Relaxed structures: FeCl3

Hydrostatic pressure was applied to FeCl3. The atoms and the lattice relaxed at each pressure.

FeCl3 (Pm-3m), spin-polarized, unstable to distortion according to a learned potential, relaxed in PBEsol (GPAW):
{"group": "Pm-3m", "cell": {"a": 4.684}, "sites": [["Cl", "3d", 0, 0, 0.5], ["Fe", "1a", 0, 0, 0]]}

FeCl3 (Pm-3m), at 2 GPa, spin-polarized, relaxed in PBEsol (GPAW):
{"group": "Pm-3m", "cell": {"a": 4.628}, "sites": [["Cl", "3d", 0, 0, 0.5], ["Fe", "1a", 0, 0, 0]]}

FeCl3 (Pm-3m), at 4 GPa, spin-polarized, relaxed in PBEsol (GPAW):
{"group": "Pm-3m", "cell": {"a": 4.581}, "sites": [["Cl", "3d", 0, 0, 0.5], ["Fe", "1a", 0, 0, 0]]}

FeCl3 (Pm-3m), at 6 GPa, spin-polarized, relaxed in PBEsol (GPAW):
{"group": "Pm-3m", "cell": {"a": 4.539}, "sites": [["Cl", "3d", 0, 0, 0.5], ["Fe", "1a", 0, 0, 0]]}

FeCl3 (Pm-3m), at 8 GPa, spin-polarized, relaxed in PBEsol (GPAW):
{"group": "Pm-3m", "cell": {"a": 4.501}, "sites": [["Cl", "3d", 0, 0, 0.5], ["Fe", "1a", 0, 0, 0]]}
